Orthorhombic WRu2VC4 from first principles

WRu2VC4 was derived from WMo2VC4 (Pmm2; itself made from WMoC2 by substitution) by replacing Mo by Ru.

r2SCAN: meta-GGA DFT (our DFT code), gave the structure
PBEsol: plane-wave DFT (our DFT code), relaxed for itself

Computing times, on virtual CPUs of a shared AMD EPYC server
Method | k-points | One run
r2SCAN (our DFT code) | 13×7×8 | 85 s on 1 CPU
PBEsol (our DFT code) | 13×7×8 | 59 s on 1 CPU
r2SCAN-L (VASP) | 13×7×8 | not given
LAK (VASP) | 13×7×8 | not given
HSE06 (our DFT code) | 11×6×7 | 87 s on 4 CPUs
HSE12s (our DFT code) | 11×6×7 | 1.8 min on 4 CPUs
One run is the wall time to compute the 8-atom cell from scratch, at fixed geometry with those k-points, plus any analysis of its bands, orbitals and charges, which differs between methods.

The formation energy's elemental references include diamond-cubic C. The resistivity is only the part that phonons cause in a perfect, ordered crystal, by the Boltzmann equation with harmonic phonons and no thermal expansion. In tests, half of 74 compounds measured 1.1 to 2 times r2SCAN's value, or 1.2 to 2.1 times PBEsol's, in part from their defects. A quarter measured more, carbides often several times as much, and a few about a third less than was computed. Spin-orbit coupling is left out, and can matter with W: in tests with Ta, W, Re, Ir and Pt, leaving it out put the resistivity 4 to 36% low. The mean over directions is the inverse of the mean conductivity, and is near a polycrystal's value.

The crystal is orthorhombic (Pmm2). Its primitive cell in fractional coordinates:
a, b, c = 2.826, 5.492, 4.992 Å; α, β, γ = 90°, 90°, 90°
C 0 0.7546 0.0066
C 0.5 0.7556 0.4872
C 0 0.2454 0.0066
C 0.5 0.2444 0.4872
V 0 0 0.3366
Ru 0.5 0 0.8369
Ru 0.5 0.5 0.8366
W 0 0.5 0.3357

Formation energy (eV/atom): r2SCAN gives 0.015, PBEsol gives 0.011
Volume per atom (Å³): r2SCAN gives 9.69, PBEsol gives 9.53
Resistivity from phonons at 300 K (mean over directions), in μΩ cm: r2SCAN gives 16.1, PBEsol gives 16.4
Bulk modulus (GPa): PBEsol gives 371

It has no band gap in r2SCAN, and the states at the Fermi level are mainly Ru d and V d. It has none in HSE06 or HSE12s either. The machine-learned potential SevenNet-l3i5 disagrees on the formation energy, giving 0.171 eV/atom.

At 0 K, r2SCAN finds no imaginary vibration in a supercell of 160 atoms, though the machine-learned potential SevenNet-l3i5 finds it unstable, with imaginary vibration at the zone centre (down to 54i cm⁻¹).